Crystal record: Ba2Au2In (Immm)

Ba2Au2In was built from Ba2Ag2In (Immm) by replacing Ag by Au.

Method
The geometry is from r2SCAN (VASP, 520 eV cutoff) under symmetry constraints. Values from PBEsol (VASP) and the machine-learned potential PET-MAD-S 1.6 follow a separate relaxation.

Computing times, on virtual CPUs of a shared AMD EPYC server
Method | k-points | One run
r2SCAN (VASP) | 9×9×9 | not given
r2SCAN (GPAW) | 9×9×9 | 9.5 min on 8 CPUs
PBEsol (VASP) | 9×9×9 | not given
MS-PBEl (VASP) | 9×9×9 | not given
PET-MAD-S 1.6 | n/a | under 1 s on 1 CPU
One run is the wall time to compute the 5-atom cell from scratch, at fixed geometry with those k-points, plus any analysis of its bands, orbitals and charges, which differs between methods.

The density of states is a broadened average over interpolated bands, and can be 20% or more from the value at the Fermi level itself. The k-mesh alone can make changes of about 3% in the density of states, so its trend here is hardly resolved.

Structure
Orthorhombic, Immm (No. 71), with a = 4.727 Å, b = 6.708 Å, c = 9.741 Å
Au 4g (0, 0.276, 0)
In 2b (1/2, 0, 0)
Ba 4i (0, 0, 0.297)

Properties
Method | Formation energy (eV/atom) | Volume per atom (Å³) | Bulk modulus (GPa) | Density of states within 0.4 eV of E_F (states/eV per atom)
r2SCAN | −0.729 | 30.88 | n/a | 0.59
PBEsol | −0.633 | 29.26 | n/a | 0.62
PET-MAD-S 1.6 | −0.739 | 30.86 | 39 | n/a

It has no band gap in r2SCAN.

Stability
At 0 K, PET-MAD-S 1.6 finds no imaginary vibration in a supercell of 40 atoms.